Crystal record: AgAuI2 (C2/m)

AgAuI2 was built from TlAuI2 (C2/m) by replacing Tl by Ag.

We optimised the atoms and lattice with plane-wave r2SCAN in our DFT code, keeping the symmetry. For comparison we relaxed it with the hybrid B1WC (VASP) and PBEsol (our DFT code).

Computing times, on virtual CPUs of a shared AMD EPYC server
Method | k-points | One run
r2SCAN (our DFT code) | 6×6×5 | 45 s on 1 CPU
PBEsol (our DFT code) | 6×6×5 | 32 s on 1 CPU
B1WC (VASP) | 3×3×3 | not given
One run is the wall time to compute the 4-atom cell from scratch, at fixed geometry with those k-points, plus any analysis of its bands, orbitals and charges, which differs between methods. Semilocal runs correct the energies, forces and stresses of B1WC (VASP) for a coarse k-mesh, and a single run's time leaves them out.

The cell's proportions changed by 52% as it relaxed. A machine-learned potential finds that this structure, once disturbed, distorts and gains at least 12 meV per atom. Spin-orbit coupling is left out of the properties listed below, though the crystal holds I. The formation energy's elemental references include the I2 molecule. B1WC is a global hybrid on the Wu-Cohen GGA, made for ferroelectric oxides.

Property | Method and value
Band gap (eV) | r2SCAN gives 2.53, B1WC gives 3.14, PBEsol gives 1.94
Formation energy (eV/atom) | r2SCAN gives −0.273, PBEsol gives −0.191
Volume per atom (Å³) | r2SCAN gives 35.23, B1WC gives 31.87, PBEsol gives 31.72
Bulk modulus (GPa) | PBEsol gives 12

In r2SCAN the gap is indirect; the valence edge is mainly I p and Au d. SOGGA11 in the program VASP has no result, as its relaxation didn't settle in 14 steps. Local-orbital PBEsol+D3(BJ) in the program SIESTA has no result, as it relaxes the parent to another structure.

At 0 K, r2SCAN finds a vibration that is very soft or unstable.

The crystal is monoclinic (C2/m). Its primitive cell in JSON:
{"lattice_angstrom": [[-0.9465, -3.3291, -3.5216], [-0.9465, 3.3291, -3.5216], [5.7031, 0.0, -1.1395]], "species": ["I", "I", "Au", "Ag"], "fractional": [[0.3057, 0.3057, 0.7549], [0.6943, 0.6943, 0.2451], [0.0, 0.0, 0.5], [0.0, 0.0, 0.0]]}